Computed properties of AlGa7P2As6 (Cm)

This crystal was modelled from In4PAs3 (Amm2; itself made from InAs by substitution) by replacing In by Ga, then replacing 12.5% of the Ga by Al in an ordered pattern.

PBEsol: plane-wave DFT (VASP), gave the structure
PET-OMAD-S: machine-learned potential, relaxed for itself
PBE: plane-wave DFT (GPAW), at the PBEsol geometry

Computing times, on virtual CPUs of a shared server
Method | k-points | One run
PBEsol (VASP) | 4×4×4 | not given
PBE (GPAW) | 4×4×4 | 3.4 min on 2 CPUs
PET-OMAD-S | n/a | under 1 s on 1 CPU
One run is the wall time to compute the 16-atom cell from scratch, at fixed geometry with those k-points, plus any analysis of its bands, orbitals and charges, which differs between methods.

The formation energy's elemental references include orthorhombic P.

data_AlGa7P2As6
_symmetry_space_group_name_H-M 'Cm'
_symmetry_Int_Tables_number 8
_cell_length_a 13.736
_cell_length_b 7.928
_cell_length_c 7.931
_cell_angle_alpha 90
_cell_angle_beta 125.26
_cell_angle_gamma 90
loop_
_atom_site_label
_atom_site_fract_x
_atom_site_fract_y
_atom_site_fract_z
P1 0 0 0.0002
P2 0.4995 0 0.9987
As1 0.5005 0 0.5004
As2 0.0003 0 0.5003
As3 0.2499 0.2502 0.5005
As4 0.2501 0.2499 0
Al1 0.6223 0 0.3663
Ga1 0.123 0 0.3679
Ga2 0.6227 0 0.8778
Ga3 0.1227 0 0.878
Ga4 0.3797 0.2501 0.8796
Ga5 0.3748 0.2498 0.3752

Band gap (eV): PBEsol gives 0.78, PBE gives 0.90
Formation energy (eV/atom): PBEsol gives −0.345, PET-OMAD-S gives −0.344
Volume per atom (Å³): PBEsol gives 22.04, PET-OMAD-S gives 22.06
Bulk modulus (GPa): PET-OMAD-S gives 67
Harmonic-mean electron mass (m_e): PBEsol gives 0.059, PBE gives 0.068
Harmonic-mean hole mass (m_e): PBEsol gives 0.12, PBE gives 0.14

In PBEsol the gap is direct in this ordered cell; the valence edge is mainly As p; the conduction edge is mainly Ga s and As s.

At 0 K, PET-OMAD-S finds no imaginary vibration at the zone centre.